Relaxed structures: CoZnO2

Biaxial strain was applied to CoZnO2 in the (0001) plane. Positive strain is tensile. The atoms and the rest of the lattice relaxed, so that the only stress is the imposed one.

CoZnO2 (P3m1), spin-polarized, not the ground state, relaxed in LDA (VASP):
{"group": "P3m1", "cell": {"a": 3.141, "c": 5.141}, "sites": [["Co", "1b", "1/3", "2/3", 0.9933], ["O", "1b", "1/3", "2/3", 0.3735], ["O", "1c", "2/3", "1/3", 0.8844], ["Zn", "1c", "2/3", "1/3", 0.4991]]}

CoZnO2 (P3m1), -1% biaxial strain in the (0001) plane, spin-polarized, not the ground state, relaxed in LDA (VASP):
{"group": "P3m1", "cell": {"a": 3.11, "c": 5.195}, "sites": [["Co", "1b", "1/3", "2/3", 0.9959], ["O", "1b", "1/3", "2/3", 0.3709], ["O", "1c", "2/3", "1/3", 0.8818], ["Zn", "1c", "2/3", "1/3", 0.5016]]}

CoZnO2 (P3m1), -2% biaxial strain in the (0001) plane, spin-polarized, not the ground state, relaxed in LDA (VASP):
{"group": "P3m1", "cell": {"a": 3.078, "c": 5.253}, "sites": [["Co", "1b", "1/3", "2/3", 0.999], ["O", "1b", "1/3", "2/3", 0.3683], ["O", "1c", "2/3", "1/3", 0.8786], ["Zn", "1c", "2/3", "1/3", 0.5042]]}

CoZnO2 (P3m1), -3% biaxial strain in the (0001) plane, spin-polarized, not the ground state, relaxed in LDA (VASP):
{"group": "P3m1", "cell": {"a": 3.047, "c": 5.324}, "sites": [["Co", "1b", "1/3", "2/3", 0.004], ["O", "1b", "1/3", "2/3", 0.3656], ["O", "1c", "2/3", "1/3", 0.8736], ["Zn", "1c", "2/3", "1/3", 0.507]]}

CoZnO2 (P3m1), -3% biaxial strain in the (0001) plane, other dimensions held, spin-polarized, not the ground state, relaxed in LDA (VASP):
{"group": "P3m1", "cell": {"a": 3.047, "c": 5.141}, "sites": [["Co", "1b", "1/3", "2/3", 0.9941], ["O", "1b", "1/3", "2/3", 0.3688], ["O", "1c", "2/3", "1/3", 0.8832], ["Zn", "1c", "2/3", "1/3", 0.5041]]}
